Trigonal NaCr11O17 from first principles

The starting structure is that of NaAl11O17 (R3m), with Al replaced by Cr.

Method
VASP relaxed the atoms and the lattice in PBE+U, with PBE PAW potentials (O, Na_pv, Cr_pv), a 520 eV cutoff, Gaussian smearing of 0.05 eV, U = 3.7 eV on Cr d and 5×5×5 k-points along the computed cell's own vectors. r2SCAN was run once at that geometry, with no U, from the same starting spins. Its potential for Cr has the 3p shell in the core. The spins are collinear and spin–orbit coupling is left out, so no moment has an orbital part. An atom's moment is the part within a sphere round it, so the atoms' moments needn't add up to the cell's. In a test, such moments on V to Ni lay typically 0.2 to 0.4 μB from measured ordered moments. In a test, a search of spin orders like the one below ended with antiparallel spins for three in four known antiferromagnets, and with parallel ones for seven in eight ferromagnets.

Computing times, on virtual CPUs of a shared server
Method | k-points | Work | Runs | Total CPU time
PBE+U (VASP) | 5×5×5 | 1 cell of 29 atoms, relaxed | 10 | 19 h
r2SCAN (VASP) | 5×5×5 | 1 cell of 29 atoms, fixed geometry | 1 | 4.5 h
A total includes any relaxation, mostly from another method's geometry, and further runs for band edges, spin states, other properties or references, whose cells and meshes can differ.

A machine-learned potential finds that the relaxed structure, once disturbed, distorts and gains about 10 meV per atom or more. The PBE+U formation energy is against the pure elements, each relaxed by the same method but with no U on Cr. It includes the fitted corrections of Wang et al. (2021) that the Materials Project uses: −0.687 eV for each O and −1.999 eV for each Cr. In a test on known compounds, such values lay typically 0.05 eV per atom from measured enthalpies, and over 0.18 in one case of ten. It doesn't show whether the crystal is stable against other compounds.

Results
Property | Method and value
Net spin moment of the 29-atom cell | PBE+U gives 33.00 μB, r2SCAN gives 33.01 μB
Formation energy | PBE+U gives −2.168 eV/atom
Volume | PBE+U gives 12.86 Å³ per atom

In PBE+U the state given has parallel spins, and a gap at the computed k-points. Its spins started with sizes of 4 μB on Cr. The crystal was first relaxed from a start with parallel spins, and two other patterns of signs were then tried at that geometry. The first state is the one given. The nearest other had antiparallel spins that don't cancel, with a net moment of 0.99 μB for this cell, and lay 28 meV per atom of Cr above it. An order that wasn't tried may lie lower. The relaxation kept the symmetry of the atoms and their starting spins. Any distortions of under 0.02 Å were then averaged out.

Structure
The crystal is trigonal (R3m). Its 29-atom cell in extended XYZ format, in Å:
29
Lattice="5.9865 0 0 -2.9933 -5.1845 0 0 3.4563 -12.0192" pbc="T T T"
O 2.993 -1.728 -1.423
O 2.993 -1.728 -8.548
O 1.666 -4.418 -1.276
O 4.589 2.649 -10.735
O 4.549 0.83 -8.424
O 1.49 -2.596 -3.514
O 0 -1.66 -8.424
O 0 -3.456 -5.925
O 2.993 -0.114 -10.735
O 0 -1.532 -1.276
O 2.993 0.007 -3.514
O 1.438 0.83 -8.424
O -1.49 -2.596 -3.514
O -1.666 -4.418 -1.276
O 1.398 2.649 -10.735
O 0 0 -10.578
O 0 0 -3.531
Na 0 0 -6.55
Cr 4.509 -0.853 -2.524
Cr 0 0 -0.028
Cr 2.993 -3.479 -2.524
Cr 1.477 -0.853 -2.524
Cr 2.993 1.728 -7.797
Cr 0 -3.456 -4.17
Cr 2.993 1.728 -11.436
Cr 0 -3.456 -0.555
Cr 1.502 -0.867 -9.497
Cr 0 1.734 -9.497
Cr -1.502 -0.867 -9.497

Spin moments in μB, in the same order of atoms:
PBE+U: −0.02 −0.04 −0.06 −0.07 −0.06 −0.06 −0.06 −0.11 −0.07 −0.06 −0.06 −0.06 −0.06 −0.06 −0.07 −0.04 −0.06 0.00 3.00 3.01 3.00 3.00 2.84 2.35 3.13 3.58 3.00 3.00 3.00
r2SCAN: 0.01 0.00 −0.03 −0.04 −0.03 −0.02 −0.03 −0.08 −0.04 −0.03 −0.02 −0.03 −0.02 −0.03 −0.04 −0.02 −0.01 0.00 2.95 2.96 2.95 2.95 2.75 2.28 3.19 3.50 2.95 2.95 2.95